Trigonal WSnSSe2Te from first principles

This crystal was built from WMoSSe2Te (P3m1) by replacing Mo by Sn.

Method
rev-vdW-DF2: plane-wave DFT (VASP), gave the structure
HSE06: hybrid DFT (VASP), at the rev-vdW-DF2 geometry
r2SCAN+rVV10: meta-GGA DFT (VASP), relaxed for itself

Computing times, on virtual CPUs of a shared AMD EPYC server
Method | k-points | One run
rev-vdW-DF2 (VASP) | 11×11×1 | 95 s on 12 CPUs
r2SCAN+rVV10 (VASP) | 11×11×1 | 4.2 min on 16 CPUs
HSE06 (VASP) | 10×10×1 | 32 min on 16 CPUs
One run is the wall time to compute the 12-atom cell from scratch, at fixed geometry with those k-points, plus any analysis of its bands, orbitals and charges, which differs between methods. HSE06 (VASP) takes its exact exchange from every second k-point along each axis.

A machine-learned potential finds that this structure, once disturbed, distorts and gains at least 58 meV per atom. The formation energy's elemental references include the S8 molecule. HSE06 tends to make a metal's bands too wide and its moments too large, so a GGA is often nearer to measurement. The density of states is a broadened average over interpolated bands, and can be 20% or more from the value at the Fermi level itself.

Properties
Method | Formation energy (eV/atom) | Volume per atom (Å³) | Density of states within 0.4 eV of E_F (states/eV per atom)
rev-vdW-DF2 | −0.182 | 23.41 | 0.27
HSE06 | n/a | n/a | 0.15
r2SCAN+rVV10 | −0.222 | 23.65 | 0.18

It has no band gap in rev-vdW-DF2, and the states at the Fermi level are mainly Se p and W d. It has none in HSE06 either.

Structure
The crystal is trigonal, P3m1 (No. 156), with a = 3.550 Å, c = 25.741 Å. Its sites are S 1a (0, 0, 0.6939), 1a (0, 0, 0.8209); Se 1b (1/3, 2/3, 0.0593), 1b (1/3, 2/3, 0.4491), 1b (1/3, 2/3, 0.5885), 1b (1/3, 2/3, 0.9347); Sn 1a (0, 0, 0.5190), 1b (1/3, 2/3, 0.7575); Te 1a (0, 0, 0.1856), 1a (0, 0, 0.3269); W 1a (0, 0, 0.9971), 1b (1/3, 2/3, 0.2562).